Relaxed structures: PbBi4Te7

One point defect at a time was put into PbBi4Te7: Bi-on-Te antisite (site 3 of 4); Pb-on-Te antisite (site 4 of 4). The perfect cell has 36 atoms. Its lattice was held, and the atoms relaxed.

A neutral Bi-on-Te antisite (site 3 of 4) in PbBi4Te7 (P-3m1), 36-atom cell, spin-polarized, relaxed in PBE+D3(BJ) (VASP):
{"group": "P31m", "cell": {"a": 7.649, "c": 23.87}, "sites": [["Bi", "1a", 0, 0, 0.2458], ["Bi", "3c", 0, 0.3337, 0.8337], ["Bi", "3c", 0, 0.3339, 0.5846], ["Bi", "3c", 0, 0.6679, 0.4156], ["Bi", "3c", 0, 0.6729, 0.1683], ["Pb", "1a", 0, 0, 0.0017], ["Pb", "2b", "1/3", "2/3", 0.001], ["Te", "1a", 0, 0, 0.4994], ["Te", "1a", 0, 0, 0.7607], ["Te", "2b", "1/3", "2/3", 0.2374], ["Te", "2b", "1/3", "2/3", 0.4996], ["Te", "2b", "1/3", "2/3", 0.7611], ["Te", "3c", 0, 0.331, 0.0798], ["Te", "3c", 0, 0.3321, 0.3429], ["Te", "3c", 0, 0.6662, 0.9165], ["Te", "3c", 0, 0.6668, 0.6567]]}

A neutral Pb-on-Te antisite (site 4 of 4) in PbBi4Te7 (P-3m1), 36-atom cell, spin-polarized, relaxed in PBE+D3(BJ) (VASP):
{"group": "P-31m", "cell": {"a": 7.649, "c": 23.87}, "sites": [["Bi", "6k", 0, 0.33, 0.5856], ["Bi", "6k", 0, 0.3333, 0.8334], ["Pb", "1a", 0, 0, 0], ["Pb", "1b", 0, 0, 0.5], ["Pb", "2c", "1/3", "2/3", 0], ["Te", "2d", "1/3", "2/3", 0.5], ["Te", "2e", 0, 0, 0.2394], ["Te", "4h", "1/3", "2/3", 0.2388], ["Te", "6k", 0, 0.3303, 0.3413], ["Te", "6k", 0, 0.3334, 0.0822]]}
